Monoclinic BaAg2SiS3Se from first principles

The starting structure is a calculated one from the Open Quantum Materials Database.

How was it computed?
Structure relaxed by r2SCAN in our DFT code. Also run on that structure: the hybrid HSE06 (our DFT code). Relaxed separately: PBEsol (our DFT code).

Computing times, on virtual CPUs of a shared AMD EPYC server
Method | k-points | One run
r2SCAN (our DFT code) | 5×5×6 | 1.9 min on 1 CPU
PBEsol (our DFT code) | 5×5×6 | 72 s on 1 CPU
r2SCAN+D3(BJ) (GPAW) | 5×5×6 | not given
HSE06 (our DFT code) | 3×3×3 | 60 s on 1 CPU
DD-RSH-CAM (VASP) | 3×3×3 | not given
One run is the wall time to compute the 8-atom cell from scratch, at fixed geometry with those k-points, plus any analysis of its bands, orbitals and charges, which differs between methods. One run of DD-RSH-CAM (VASP) leaves out the run for its permittivity.

The formation energy's elemental references include the S8 molecule.

Where are the atoms?
The crystal is monoclinic (Cm). Its primitive cell in fractional coordinates:
a, b, c = 6.301, 6.301, 6.309 Å; α, β, γ = 114.29°, 114.29°, 99.27°
Si 0.0168 0.0168 0.5163
S 0.0384 0.0384 0.871
S 0.9756 0.3429 0.5098
S 0.3429 0.9756 0.5098
Se 0.6705 0.6705 0.1267
Ag 0.7556 0.2427 0.0036
Ag 0.2427 0.7556 0.0036
Ba 0.4977 0.4977 0.4904

What does the calculation predict?
Property | Method and value
Band gap (eV) | r2SCAN gives 1.25, HSE06 gives 1.82, PBEsol gives 0.70
Formation energy (eV/atom) | r2SCAN gives −1.046, PBEsol gives −0.893
Volume per atom (Å³) | r2SCAN gives 23.87, PBEsol gives 22.90
Harmonic-mean electron mass (m_e) | r2SCAN gives 0.233, PBEsol gives 0.203
Harmonic-mean hole mass (m_e) | r2SCAN gives 0.51, PBEsol gives 0.45
Long-wavelength refractive index | r2SCAN gives 2.42

In r2SCAN the gap is indirect; the valence edge is mainly S p and Ag d; the conduction edge is mainly Ag s and S s. BLYP in the program VASP disagrees on the volume per atom, giving 26.22 Å³. The hybrid DD-RSH-CAM in the program VASP disagrees on the band gap, giving 2.38 eV.

What is known of its stability?
At 0 K, r2SCAN finds a vibration that is very soft or unstable.